LaGe2BiO6 (R-3m)

This crystal was built from LaSn2TaO6 (R-3; itself made from Ba2LaTaO6 by substitution) by replacing Ta by Bi, then replacing Sn by Ge.

VASP relaxed the cell in r2SCAN, with PBE PAW potentials (O, Ge_d, La, Bi_d), a 520 eV cutoff, Gaussian smearing of 0.1 eV. A copy was also relaxed with PBEsol (VASP) and the machine-learned potential PET-OMat-S.

Computing times, on virtual CPUs of a shared Intel Xeon server
Method | k-points | One run
r2SCAN (VASP) | 7×7×7 | 2.6 min on 6 CPUs
PBEsol (VASP) | 7×7×7 | 2.8 min on 6 CPUs
PET-OMat-S | n/a | under 1 s on 1 CPU
One run is the wall time to compute the 10-atom cell from scratch, at fixed geometry with those k-points, plus any analysis of its bands, orbitals and charges, which differs between methods.

Spin-orbit coupling is left out of the properties listed below, though the crystal holds Bi.

The crystal is trigonal (R-3m). Its primitive cell in POSCAR format:
LaGe2BiO6
1.0
3.1865 5.2745 1.8398
0 5.2745 -3.6795
-3.1865 5.2745 1.8398
O Ge La Bi
6 2 1 1
Direct
0.6717 0.2656 0.2656
0.2656 0.2656 0.6717
0.2656 0.6717 0.2656
0.3283 0.7344 0.7344
0.7344 0.3283 0.7344
0.7344 0.7344 0.3283
0.6768 0.6768 0.6768
0.3232 0.3232 0.3232
0 0 0
0.5 0.5 0.5

La has 6 O at 2.43 Å.

Band gap (eV): r2SCAN gives 1.06, PBEsol gives 0.52
Formation energy (eV/atom): r2SCAN gives −1.668, PBEsol gives −1.604
Volume per atom (Å³): r2SCAN gives 18.55, PBEsol gives 18.71, PET-OMat-S gives 18.86
Bulk modulus (GPa): PET-OMat-S gives 62
Harmonic-mean electron mass (m_e): r2SCAN gives 0.701
Harmonic-mean hole mass (m_e): r2SCAN gives 3.80

In r2SCAN the gap is indirect; the valence edge is mainly O p, Ge s and Ge p; the conduction edge is mainly O p and Bi s.

At 0 K, PET-OMat-S finds no imaginary vibration in a supercell of 80 atoms.